Relaxed structures: YCu3Al2

In YCu3Al2, one Y atom in 4 was replaced by Zr, La or Lu. All runs used one cell of 24 atoms, in which the atoms and the lattice relaxed.

YCu3Al2 (Cmcm), relaxed in r2SCAN:
{"group": "Cmcm", "cell": {"a": 9.479, "b": 7.958, "c": 5.177}, "sites": [["Al", "8e", 0.2153, 0.5, 0], ["Cu", "4c", 0, 0.4398, 0.75], ["Cu", "8g", 0.1758, 0.2221, 0.75], ["Y", "4c", 0, 0.1881, 0.25]]}

YCu3Al2 (Cmcm), relaxed in PBEsol:
{"group": "Cmcm", "cell": {"a": 9.394, "b": 7.853, "c": 5.197}, "sites": [["Al", "8e", 0.216, 0.5, 0], ["Cu", "4c", 0, 0.4459, 0.75], ["Cu", "8g", 0.1681, 0.2184, 0.75], ["Y", "4c", 0, 0.183, 0.25]]}

YCu3Al2 (Cmcm), relaxed in HSE06:
{"group": "Cmcm", "cell": {"a": 9.518, "b": 7.988, "c": 5.233}, "sites": [["Al", "8e", 0.2157, 0.5, 0], ["Cu", "4c", 0, 0.4448, 0.75], ["Cu", "8g", 0.1733, 0.2209, 0.75], ["Y", "4c", 0, 0.1835, 0.25]]}

Zr substituting for Y in YCu3Al2 (Cmcm), 1 in 4, relaxed in r2SCAN:
{"group": "Imm2", "cell": {"a": 9.412, "b": 10.499, "c": 7.654}, "sites": [["Al", "8e", 0.2184, 0.1278, 0.5261], ["Al", "8e", 0.2201, 0.376, 0.482], ["Cu", "2a", 0, 0, 0.503], ["Cu", "2b", 0, 0.5, 0.5765], ["Cu", "4c", 0.1308, 0, 0.7854], ["Cu", "4c", 0.213, 0.5, 0.7736], ["Cu", "4d", 0, 0.2523, 0.4625], ["Cu", "8e", 0.1469, 0.2261, 0.2139], ["Y", "2b", 0, 0.5, 0.1989], ["Y", "4d", 0, 0.2697, 0.8313], ["Zr", "2a", 0, 0, 0.128]]}

Zr substituting for Y in YCu3Al2 (Cmcm), 1 in 4, relaxed in PBEsol:
{"group": "Imm2", "cell": {"a": 9.335, "b": 10.486, "c": 7.609}, "sites": [["Al", "8e", 0.2202, 0.3717, 0.5301], ["Al", "8e", 0.2211, 0.1241, 0.479], ["Cu", "2a", 0, 0, 0.5786], ["Cu", "2b", 0, 0.5, 0.4932], ["Cu", "4c", 0.1291, 0.5, 0.783], ["Cu", "4c", 0.2168, 0, 0.7737], ["Cu", "4d", 0, 0.2474, 0.4665], ["Cu", "8e", 0.1443, 0.2769, 0.2145], ["Y", "2a", 0, 0, 0.2], ["Y", "4d", 0, 0.2279, 0.8331], ["Zr", "2b", 0, 0.5, 0.1212]]}

Zr substituting for Y in YCu3Al2 (Cmcm), 1 in 4, relaxed in HSE06:
{"group": "Imm2", "cell": {"a": 9.452, "b": 10.577, "c": 7.724}, "sites": [["Al", "8e", 0.2184, 0.3723, 0.5259], ["Al", "8e", 0.2218, 0.1239, 0.4822], ["Cu", "2a", 0, 0, 0.5742], ["Cu", "2b", 0, 0.5, 0.4975], ["Cu", "4c", 0.1314, 0.5, 0.7836], ["Cu", "4c", 0.2135, 0, 0.774], ["Cu", "4d", 0, 0.2464, 0.4653], ["Cu", "8e", 0.1471, 0.2736, 0.2146], ["Y", "2a", 0, 0, 0.1989], ["Y", "4d", 0, 0.2316, 0.8338], ["Zr", "2b", 0, 0.5, 0.125]]}

La substituting for Y in YCu3Al2 (Cmcm), 1 in 4, relaxed in r2SCAN:
{"group": "Imm2", "cell": {"a": 9.564, "b": 10.357, "c": 8.032}, "sites": [["Al", "8e", 0.2126, 0.3746, 0.5021], ["Al", "8e", 0.2144, 0.1249, 0.4985], ["Cu", "2a", 0, 0, 0.5672], ["Cu", "2b", 0, 0.5, 0.5568], ["Cu", "4c", 0.1642, 0.5, 0.7839], ["Cu", "4c", 0.1791, 0, 0.779], ["Cu", "4d", 0, 0.2517, 0.4312], ["Cu", "8e", 0.1876, 0.2546, 0.2271], ["La", "2a", 0, 0, 0.1846], ["Y", "2b", 0, 0.5, 0.1862], ["Y", "4d", 0, 0.2492, 0.8031]]}

La substituting for Y in YCu3Al2 (Cmcm), 1 in 4, relaxed in PBEsol:
{"group": "Imm2", "cell": {"a": 9.468, "b": 10.38, "c": 7.934}, "sites": [["Al", "8e", 0.2145, 0.3745, 0.5057], ["Al", "8e", 0.2148, 0.1247, 0.4946], ["Cu", "2a", 0, 0, 0.565], ["Cu", "2b", 0, 0.5, 0.5475], ["Cu", "4c", 0.1506, 0.5, 0.7892], ["Cu", "4c", 0.1788, 0, 0.7796], ["Cu", "4d", 0, 0.2525, 0.4363], ["Cu", "8e", 0.1818, 0.2588, 0.2247], ["La", "2a", 0, 0, 0.1853], ["Y", "2b", 0, 0.5, 0.1762], ["Y", "4d", 0, 0.2452, 0.8078]]}

La substituting for Y in YCu3Al2 (Cmcm), 1 in 4, relaxed in HSE06:
{"group": "Imm2", "cell": {"a": 9.604, "b": 10.447, "c": 8.083}, "sites": [["Al", "8e", 0.2134, 0.3746, 0.5025], ["Al", "8e", 0.2143, 0.1249, 0.4978], ["Cu", "2a", 0, 0, 0.565], ["Cu", "2b", 0, 0.5, 0.5526], ["Cu", "4c", 0.1622, 0.5, 0.7846], ["Cu", "4c", 0.1792, 0, 0.7793], ["Cu", "4d", 0, 0.252, 0.4348], ["Cu", "8e", 0.1866, 0.2553, 0.2263], ["La", "2a", 0, 0, 0.1839], ["Y", "2b", 0, 0.5, 0.1817], ["Y", "4d", 0, 0.2486, 0.8065]]}

Lu substituting for Y in YCu3Al2 (Cmcm), 1 in 4, relaxed in r2SCAN:
{"group": "Imm2", "cell": {"a": 9.445, "b": 10.479, "c": 7.766}, "sites": [["Al", "8e", 0.2151, 0.3753, 0.4888], ["Al", "8e", 0.2175, 0.126, 0.5133], ["Cu", "2a", 0, 0, 0.5333], ["Cu", "2b", 0, 0.5, 0.5689], ["Cu", "4c", 0.1428, 0, 0.7891], ["Cu", "4c", 0.1951, 0.5, 0.7741], ["Cu", "4d", 0, 0.248, 0.4525], ["Cu", "8e", 0.1582, 0.2363, 0.2144], ["Lu", "2a", 0, 0, 0.1578], ["Y", "2b", 0, 0.5, 0.1935], ["Y", "4d", 0, 0.2625, 0.8244]]}

Lu substituting for Y in YCu3Al2 (Cmcm), 1 in 4, relaxed in PBEsol:
{"group": "Imm2", "cell": {"a": 9.4, "b": 10.489, "c": 7.67}, "sites": [["Al", "8e", 0.2158, 0.3752, 0.4849], ["Al", "8e", 0.2186, 0.1265, 0.5184], ["Cu", "2a", 0, 0, 0.5245], ["Cu", "2b", 0, 0.5, 0.5701], ["Cu", "4c", 0.1364, 0, 0.7899], ["Cu", "4c", 0.1984, 0.5, 0.7744], ["Cu", "4d", 0, 0.2481, 0.4584], ["Cu", "8e", 0.1513, 0.2329, 0.212], ["Lu", "2a", 0, 0, 0.1494], ["Y", "2b", 0, 0.5, 0.1932], ["Y", "4d", 0, 0.2658, 0.8283]]}

Lu substituting for Y in YCu3Al2 (Cmcm), 1 in 4, relaxed in HSE06:
{"group": "Imm2", "cell": {"a": 9.497, "b": 10.535, "c": 7.871}, "sites": [["Al", "8e", 0.2151, 0.1248, 0.4906], ["Al", "8e", 0.2179, 0.3743, 0.5108], ["Cu", "2a", 0, 0, 0.5642], ["Cu", "2b", 0, 0.5, 0.5344], ["Cu", "4c", 0.1477, 0.5, 0.7869], ["Cu", "4c", 0.1911, 0, 0.7748], ["Cu", "4d", 0, 0.252, 0.4531], ["Cu", "8e", 0.1621, 0.2614, 0.2165], ["Lu", "2b", 0, 0.5, 0.1602], ["Y", "2a", 0, 0, 0.1911], ["Y", "4d", 0, 0.2395, 0.8244]]}
